Relaxed structures: MgMoO4

In MgMoO4, one Mo atom in 4 (site 2 of 2) was replaced by Ni, Zn or Pd. All runs used one cell of 24 atoms, in which the atoms and the lattice relaxed.

Ni substituting for Mo (site 2 of 2) in MgMoO4 (C2/m), 1 in 4, spin-polarized, relaxed in HSE06:
24
Lattice="4.9638 -4.7946 -0.0716 4.9638 4.7946 -0.0716 -1.9771 0 6.7519" pbc="T T T"
Mg 5.056 -3.195 -0.027
Mg 5.056 3.195 -0.027
O 6.005 -1.415 0.125
O 6.005 1.415 0.125
O 1.35 0 0.37
Mo 6.914 0 0.52
O 4.844 -3.363 2.07
O 4.844 3.363 2.07
O 7.172 0 2.235
Mg 1.443 0 2.36
O 2.867 -1.44 2.524
O 2.867 1.44 2.524
Mo 4.042 -2.398 3.332
Mo 4.042 2.398 3.332
O 5.23 -1.37 4.028
O 5.23 1.37 4.028
Mg 6.719 0 4.229
O 1.34 0 4.394
O 3.235 -3.334 4.646
O 3.235 3.334 4.646
Ni 0.818 0 6.052
O 1.258 -1.644 6.302
O 1.258 1.644 6.302
O 6.554 0 6.393

Ni substituting for Mo (site 2 of 2) in MgMoO4 (C2/m), 1 in 4, spin-polarized, relaxed in PBEsol:
24
Lattice="4.9912 -4.7327 -0.0559 4.9912 4.7327 -0.0559 -1.9667 0 6.74" pbc="T T T"
Mg 5.058 -3.119 -0.054
Mg 5.058 3.119 -0.054
O 6.125 -1.425 0.095
O 6.125 1.425 0.095
O 1.359 0 0.299
Mo 7.018 0 0.534
O 4.852 -3.307 2.009
O 4.852 3.307 2.009
O 7.242 0 2.27
Mg 1.398 0 2.352
O 2.854 -1.386 2.603
O 2.854 1.386 2.603
Mo 4.064 -2.387 3.339
Mo 4.064 2.387 3.339
O 5.276 -1.378 4.065
O 5.276 1.378 4.065
Mg 6.75 0 4.24
O 0.85 0 4.361
O 3.226 -3.304 4.647
O 3.226 3.304 4.647
Ni 0.956 0 6.058
O 1.503 -1.544 6.443
O 6.665 0 6.39
O 1.503 1.544 6.443

Ni substituting for Mo (site 2 of 2) in MgMoO4 (C2/m), 1 in 4, spin-polarized, relaxed in r2SCAN:
24
Lattice="4.9777 -4.739 -0.0529 4.9777 4.739 -0.0529 -1.9573 0 6.7405" pbc="T T T"
Mg 5.056 -3.138 -0.044
Mg 5.056 3.138 -0.044
O 6.094 -1.426 0.108
O 6.094 1.426 0.108
O 1.362 0 0.313
Mo 6.987 0 0.543
O 4.836 -3.31 2.017
O 4.836 3.31 2.017
Mg 1.393 0 2.342
O 7.218 0 2.276
O 2.839 -1.39 2.601
O 2.839 1.39 2.601
Mo 4.054 -2.38 3.341
Mo 4.054 2.38 3.341
O 5.267 -1.373 4.061
O 5.267 1.373 4.061
Mg 6.741 0 4.25
O 0.924 0 4.364
O 3.232 -3.307 4.653
O 3.232 3.307 4.653
Ni 0.97 0 6.067
O 1.471 -1.561 6.426
O 6.644 0 6.396
O 1.471 1.561 6.426

Zn substituting for Mo (site 2 of 2) in MgMoO4 (C2/m), 1 in 4, spin-polarized, relaxed in HSE06:
24
Lattice="5.0087 -4.7846 -0.0311 5.0545 4.831 -0.0419 -1.9561 -0.0166 6.7468" pbc="T T T"
O 5.911 -1.409 -0.012
O 3.499 2.109 -0.018
Mg 5.205 3.2 0.053
O 6.224 1.401 0.268
O 1.302 -0.042 0.369
Mo 7.009 -0.105 0.519
O 4.708 -3.297 1.958
O 7.248 -0.252 2.225
O 4.992 3.337 2.196
Mg 1.441 -0.013 2.347
O 2.9 1.416 2.565
O 2.934 -1.364 2.791
Mo 4.112 -2.466 3.405
Mo 4.121 2.335 3.372
O 5.378 -1.523 4.116
O 5.286 1.269 4.072
Mg 6.817 -0.089 4.247
O 0.807 0.473 4.228
O 3.184 -3.424 4.632
O 3.349 3.274 4.688
Zn 0.867 0.413 6.131
O 1.879 -1.432 6.442
O 6.634 0.01 6.394
Mg 3.093 -3.332 6.707

Pd substituting for Mo (site 2 of 2) in MgMoO4 (C2/m), 1 in 4, relaxed in HSE06:
24
Lattice="5.0512 -4.6962 0.019 5.0512 4.6962 0.019 -1.8884 0 6.7416" pbc="T T T"
O 6.241 -1.395 0.225
O 1.4 0 0.235
O 6.241 1.395 0.225
Mo 7.14 0 0.672
O 4.969 -3.274 2.073
O 4.969 3.274 2.073
Mg 1.483 0 2.353
O 7.367 0 2.397
O 2.968 -1.355 2.698
O 2.968 1.355 2.698
Mo 4.169 -2.365 3.401
Mo 4.169 2.365 3.401
O 5.377 -1.384 4.139
O 5.377 1.384 4.139
O 0.692 0 4.312
Mg 6.88 0 4.368
O 3.3 -3.243 4.697
O 3.3 3.243 4.697
Pd 1.154 0 6.024
O 6.857 0 6.524
O 1.617 -1.589 6.634
O 1.617 1.589 6.634
Mg 3.212 -3.027 6.738
Mg 3.212 3.027 6.738

Pd substituting for Mo (site 2 of 2) in MgMoO4 (C2/m), 1 in 4, relaxed in PBEsol:
24
Lattice="5.0496 -4.6842 -0.0144 5.0496 4.6842 -0.0144 -1.9324 0 6.7614" pbc="T T T"
O 6.23 -1.403 0.189
O 6.23 1.403 0.189
O 1.371 0 0.251
Mo 7.145 0 0.632
O 4.961 -3.279 2.035
O 4.961 3.279 2.035
Mg 1.473 0 2.345
O 7.383 0 2.371
O 2.95 -1.36 2.659
O 2.95 1.36 2.659
Mo 4.151 -2.384 3.382
Mo 4.151 2.384 3.382
O 5.363 -1.388 4.129
O 5.363 1.388 4.129
O 0.648 0 4.282
Mg 6.848 0 4.332
O 3.268 -3.249 4.693
O 3.268 3.249 4.693
Pd 1.08 0 6.03
O 6.816 0 6.481
O 1.57 -1.629 6.598
O 1.57 1.629 6.598
Mg 3.16 -3.032 6.727
Mg 3.16 3.032 6.727

Pd substituting for Mo (site 2 of 2) in MgMoO4 (C2/m), 1 in 4, relaxed in r2SCAN:
24
Lattice="5.0461 -4.6803 -0.0144 5.0461 4.6803 -0.0144 -1.9311 0 6.7517" pbc="T T T"
O 6.223 -1.402 0.185
O 1.381 0 0.244
O 6.223 1.402 0.185
Mo 7.136 0 0.629
O 4.956 -3.273 2.03
O 4.956 3.273 2.03
Mg 1.467 0 2.343
O 7.375 0 2.367
O 2.94 -1.358 2.659
O 2.94 1.358 2.659
Mo 4.147 -2.376 3.377
Mo 4.147 2.376 3.377
O 5.362 -1.385 4.121
O 5.362 1.385 4.121
O 0.651 0 4.28
Mg 6.846 0 4.326
O 3.268 -3.244 4.687
O 3.268 3.244 4.687
Pd 1.098 0 6.023
O 6.81 0 6.471
O 1.567 -1.63 6.596
O 1.567 1.63 6.596
Mg 3.156 -3.028 6.717
Mg 3.156 3.028 6.717
